Relaxed structures: AlCu

One point defect at a time was put into AlCu: Al vacancy; Cu vacancy; B interstitial. The perfect cell has 36 atoms. Its lattice was held, and the atoms relaxed.

AlCu (P-6m2), relaxed in PBE (VASP):
{"group": "P-6m2", "cell": {"a": 2.798, "c": 4.062}, "sites": [["Al", "1b", 0, 0, 0.5], ["Cu", "1e", "2/3", "1/3", 0]]}

A neutral Al vacancy in AlCu (P-6m2), 36-atom cell, relaxed in PBE (VASP):
{"group": "P-6m2", "cell": {"a": 8.394, "c": 8.125}, "sites": [["Al", "1a", 0, 0, 0], ["Al", "1c", "1/3", "2/3", 0], ["Al", "1d", "1/3", "2/3", 0.5], ["Al", "1e", "2/3", "1/3", 0], ["Al", "1f", "2/3", "1/3", 0.5], ["Al", "6l", 0.334, 0.001, 0], ["Al", "6m", 0.3265, 0.0018, 0.5], ["Cu", "6n", 0.2205, 0.1103, 0.249], ["Cu", "6n", 0.2206, 0.4412, 0.2512], ["Cu", "6n", 0.5549, 0.1098, 0.2504]]}

A neutral Cu vacancy in AlCu (P-6m2), 36-atom cell, relaxed in PBE (VASP):
{"group": "P-6m2", "cell": {"a": 8.394, "c": 8.125}, "sites": [["Al", "6n", 0.1087, 0.5543, 0.2495], ["Al", "6n", 0.1113, 0.2226, 0.2521], ["Al", "6n", 0.4486, 0.2243, 0.2408], ["Cu", "1a", 0, 0, 0], ["Cu", "1b", 0, 0, 0.5], ["Cu", "1c", "1/3", "2/3", 0], ["Cu", "1d", "1/3", "2/3", 0.5], ["Cu", "1f", "2/3", "1/3", 0.5], ["Cu", "6l", 0.004, 0.3331, 0], ["Cu", "6m", 0.3362, 0.0053, 0.5]]}

A neutral B interstitial in AlCu (P-6m2), 36-atom cell, relaxed in PBE (VASP):
{"group": "P3m1", "cell": {"a": 8.394, "c": 8.125}, "sites": [["Al", "3d", 0.2209, 0.1105, 0.2541], ["Al", "3d", 0.2209, 0.1105, 0.7526], ["Al", "3d", 0.225, 0.4499, 0.2716], ["Al", "3d", 0.225, 0.4499, 0.7352], ["Al", "3d", 0.5578, 0.1156, 0.2385], ["Al", "3d", 0.5578, 0.1157, 0.7681], ["B", "1b", "1/3", "2/3", 0.5041], ["Cu", "3d", 0.055, 0.5275, 0.5033], ["Cu", "3d", 0.1039, 0.2077, 0.5034], ["Cu", "3d", 0.115, 0.23, 0.0034], ["Cu", "3d", 0.1214, 0.5607, 0.0033], ["Cu", "3d", 0.4255, 0.2128, 0.0034], ["Cu", "3d", 0.4483, 0.2242, 0.5033]]}
